Relaxed structures: Mg2TlIn

In Mg2TlIn, every In atom was replaced by Al or Ga. Each began in the structure of Mg2TlIn, and the atoms and the lattice relaxed within its symmetry.

Mg2TlIn (F-43m), unstable to distortion according to a learned potential, relaxed in PBE (VASP):
{"group": "F-43m", "cell": {"a": 7.44}, "sites": [["In", "4d", 0.25, 0.25, 0.75], ["Mg", "4a", 0, 0, 0], ["Mg", "4c", 0.25, 0.25, 0.25], ["Tl", "4b", 0, 0, 0.5]]}

Mg2TlIn (F-43m), unstable to distortion according to a learned potential, relaxed in rSCAN (VASP):
{"group": "F-43m", "cell": {"a": 7.357}, "sites": [["In", "4d", 0.25, 0.25, 0.75], ["Mg", "4a", 0, 0, 0], ["Mg", "4c", 0.25, 0.25, 0.25], ["Tl", "4b", 0, 0, 0.5]]}

Mg2TlAl (F-43m), unstable to distortion according to a learned potential, relaxed in PBE (VASP):
{"group": "F-43m", "cell": {"a": 7.171}, "sites": [["Al", "4d", 0.25, 0.25, 0.75], ["Mg", "4a", 0, 0, 0], ["Mg", "4c", 0.25, 0.25, 0.25], ["Tl", "4b", 0, 0, 0.5]]}

Mg2TlAl (F-43m), unstable to distortion according to a learned potential, relaxed in rSCAN (VASP):
{"group": "F-43m", "cell": {"a": 7.102}, "sites": [["Al", "4d", 0.25, 0.25, 0.75], ["Mg", "4a", 0, 0, 0], ["Mg", "4c", 0.25, 0.25, 0.25], ["Tl", "4b", 0, 0, 0.5]]}

Mg2TlGa (F-43m), unstable to distortion according to a learned potential, relaxed in PBE (VASP):
{"group": "F-43m", "cell": {"a": 7.211}, "sites": [["Ga", "4d", 0.25, 0.25, 0.75], ["Mg", "4a", 0, 0, 0], ["Mg", "4c", 0.25, 0.25, 0.25], ["Tl", "4b", 0, 0, 0.5]]}

Mg2TlGa (F-43m), unstable to distortion according to a learned potential, relaxed in rSCAN (VASP):
{"group": "F-43m", "cell": {"a": 7.127}, "sites": [["Ga", "4d", 0.25, 0.25, 0.75], ["Mg", "4a", 0, 0, 0], ["Mg", "4c", 0.25, 0.25, 0.25], ["Tl", "4b", 0, 0, 0.5]]}

Mg2TlAl (F-43m), held on the lattice of Mg2TlIn, relaxed in r2SCAN (our DFT code):
{"group": "F-43m", "cell": {"a": 7.352}, "sites": [["Al", "4d", 0.25, 0.25, 0.75], ["Mg", "4a", 0, 0, 0], ["Mg", "4c", 0.25, 0.25, 0.25], ["Tl", "4b", 0, 0, 0.5]]}

Mg2TlAl (F-43m), held on the lattice of Mg2TlIn, relaxed in PBE (VASP):
{"group": "F-43m", "cell": {"a": 7.44}, "sites": [["Al", "4d", 0.25, 0.25, 0.75], ["Mg", "4a", 0, 0, 0], ["Mg", "4c", 0.25, 0.25, 0.25], ["Tl", "4b", 0, 0, 0.5]]}

Mg2TlAl (F-43m), held on the lattice of Mg2TlIn, relaxed in rSCAN (VASP):
{"group": "F-43m", "cell": {"a": 7.357}, "sites": [["Al", "4d", 0.25, 0.25, 0.75], ["Mg", "4a", 0, 0, 0], ["Mg", "4c", 0.25, 0.25, 0.25], ["Tl", "4b", 0, 0, 0.5]]}
